Relaxed structures: Ti3Hf2C2N3

In Ti3Hf2C2N3, one Hf atom in 8 (site 1 of 2) was replaced by Zr, Ta or W. All runs used one cell of 40 atoms, in which the atoms and the lattice relaxed.

Zr substituting for Hf (site 1 of 2) in Ti3Hf2C2N3 (R3m), 1 in 8, relaxed in PBEsol:
{"group": "R3m", "cell": {"a": 6.203, "c": 37.739}, "sites": [["C", "3a", 0, 0, 0.0012], ["C", "3a", 0, 0, 0.8031], ["C", "9b", 0.0001, 0.5, 0.803], ["C", "9b", 0.1675, 0.335, 0.3348], ["Hf", "3a", 0, 0, 0.1013], ["Hf", "9b", 0, 0.5, 0.1014], ["Hf", "9b", 0.1667, 0.3334, 0.6326], ["N", "3a", 0, 0, 0.2009], ["N", "3a", 0, 0, 0.3992], ["N", "3a", 0, 0, 0.5965], ["N", "9b", 0.0004, 0.5002, 0.2008], ["N", "9b", 0.0033, 0.5017, 0.5961], ["N", "9b", 0.1668, 0.3336, 0.7326], ["Ti", "3a", 0, 0, 0.5019], ["Ti", "3a", 0, 0, 0.6993], ["Ti", "3a", 0, 0, 0.8976], ["Ti", "9b", 0.1667, 0.3335, 0.8352], ["Ti", "9b", 0.1668, 0.3335, 0.0326], ["Ti", "9b", 0.1668, 0.3335, 0.2309], ["Zr", "3a", 0, 0, 0.2991]]}

Ta substituting for Hf (site 1 of 2) in Ti3Hf2C2N3 (R3m), 1 in 8, relaxed in PBEsol:
{"group": "R3m", "cell": {"a": 6.191, "c": 37.622}, "sites": [["C", "3a", 0, 0, 0.001], ["C", "3a", 0, 0, 0.803], ["C", "9b", 0.0042, 0.5021, 0.0007], ["C", "9b", 0.1667, 0.3335, 0.1364], ["Hf", "3a", 0, 0, 0.1013], ["Hf", "9b", 0.1667, 0.3334, 0.4345], ["Hf", "9b", 0.167, 0.3341, 0.6322], ["N", "3a", 0, 0, 0.2009], ["N", "3a", 0, 0, 0.3989], ["N", "3a", 0, 0, 0.5965], ["N", "9b", 0.0002, 0.5001, 0.3989], ["N", "9b", 0.167, 0.334, 0.5345], ["N", "9b", 0.1694, 0.3388, 0.9303], ["Ta", "3a", 0, 0, 0.301], ["Ti", "3a", 0, 0, 0.502], ["Ti", "3a", 0, 0, 0.6983], ["Ti", "3a", 0, 0, 0.8974], ["Ti", "9b", 0.0003, 0.5001, 0.699], ["Ti", "9b", 0.0025, 0.5012, 0.898], ["Ti", "9b", 0.1668, 0.3335, 0.8353]]}

W substituting for Hf (site 1 of 2) in Ti3Hf2C2N3 (R3m), 1 in 8, relaxed in PBEsol:
{"group": "R3m", "cell": {"a": 6.183, "c": 37.584}, "sites": [["C", "3a", 0, 0, 0.4992], ["C", "3a", 0, 0, 0.697], ["C", "9b", 0.0002, 0.5001, 0.697], ["C", "9b", 0.1693, 0.3387, 0.8328], ["Hf", "3a", 0, 0, 0.3988], ["Hf", "9b", 0.0015, 0.5008, 0.2014], ["Hf", "9b", 0.1667, 0.3334, 0.7322], ["N", "3a", 0, 0, 0.1013], ["N", "3a", 0, 0, 0.2991], ["N", "3a", 0, 0, 0.9034], ["N", "9b", 0.0011, 0.5005, 0.2987], ["N", "9b", 0.0066, 0.5033, 0.9028], ["N", "9b", 0.1669, 0.3337, 0.4345], ["Ti", "3a", 0, 0, 0.6032], ["Ti", "3a", 0, 0, 0.8023], ["Ti", "3a", 0, 0, 0.9977], ["Ti", "9b", 0.0007, 0.5003, 0.8011], ["Ti", "9b", 0.0009, 0.5004, 0.9981], ["Ti", "9b", 0.1691, 0.3382, 0.935], ["W", "3a", 0, 0, 0.1972]]}
